Pb2NH (P-3m1)

Pb2NH was built from Ba2NH (P-3m1) by replacing Ba by Pb.

Our DFT code relaxed the cell in r2SCAN, with our DFT code's soft PAW datasets, plane waves to 500 eV, Gaussian smearing of 0.1 eV. A copy was also relaxed with the hybrid HSE06 (our DFT code) and PBEsol (our DFT code).

Computing times, on virtual CPUs of a shared AMD EPYC server
Method | k-points | One run
r2SCAN (our DFT code) | 11×11×6 | 24 s on 1 CPU
r2SCAN (VASP) | 11×11×6 | not given
PBEsol (our DFT code) | 11×11×6 | 19 s on 1 CPU
r2SCAN+D3(BJ) (VASP) | 11×11×6 | not given
mTASK (VASP) | 11×11×6 | not given
HSE06 (our DFT code) | 10×10×6 | 29 s on 4 CPUs
HISS+SOC (our DFT code) | 10×10×6 | 68 s on 8 CPUs
RPA@r2SCAN (VASP) | n/a | not given
One run is the wall time to compute the 4-atom cell from scratch, at fixed geometry with those k-points, plus any analysis of its bands, orbitals and charges, which differs between methods. The RPA's time for a cell covers about twenty starts of its program, on the primitive cell and several k-meshes, which count as one run.

A machine-learned potential finds that this structure, once disturbed, distorts and gains at least 73 meV per atom. The Fermi velocity is from interpolated bands, which at times puts it 10 to 20% too low. HSE06 tends to make a metal's bands too wide and its moments too large, so a GGA is often nearer to measurement. The density of states is a broadened average over interpolated bands, and can be 20% or more from the value at the Fermi level itself.

data_Pb2NH
_symmetry_space_group_name_H-M 'P-3m1'
_symmetry_Int_Tables_number 164
_cell_length_a 3.571
_cell_length_b 3.571
_cell_length_c 6.389
_cell_angle_alpha 90
_cell_angle_beta 90
_cell_angle_gamma 120
loop_
_atom_site_label
_atom_site_fract_x
_atom_site_fract_y
_atom_site_fract_z
H1 0 0 0.5
N1 0 0 0
Pb1 0.3333 0.6667 0.2287

Property | Method and value
Formation energy (eV/atom) | r2SCAN gives 0.551, HSE06 gives 0.704, PBEsol gives 0.523
Volume per atom (Å³) | r2SCAN gives 17.64, HSE06 gives 17.54, PBEsol gives 16.87
Bulk modulus (GPa) | HSE06 gives 51, PBEsol gives 52
Density of states at E_F (states/eV per atom) | r2SCAN gives 0.21, HSE06 gives 0.18, PBEsol gives 0.30
Highest phonon at Γ (cm⁻¹) | r2SCAN gives 523, HSE06 gives 541
Mean Fermi velocity (10⁵ m/s) | r2SCAN gives 6.1, HSE06 gives 6.8, PBEsol gives 6.3

It has no band gap in r2SCAN, and the states at the Fermi level are mainly Pb p and N p. It has none in HSE06 or HISS+SOC either. Local-orbital vdW-DF2 in the program SIESTA disagrees on the volume per atom, giving 20.85 Å³.

At 0 K, r2SCAN finds it unstable, with imaginary vibration at the zone centre (down to 291i cm⁻¹). In r2SCAN it is unstable against its elements. The RPA's numerical error is about 5 meV per atom in a crystal with a clear gap and 15 in one without, or at times three times that, so it doesn't resolve smaller differences. In RPA@r2SCAN (VASP), at the r2SCAN geometry, this crystal's formation energy from the elements is 0.620 eV/atom.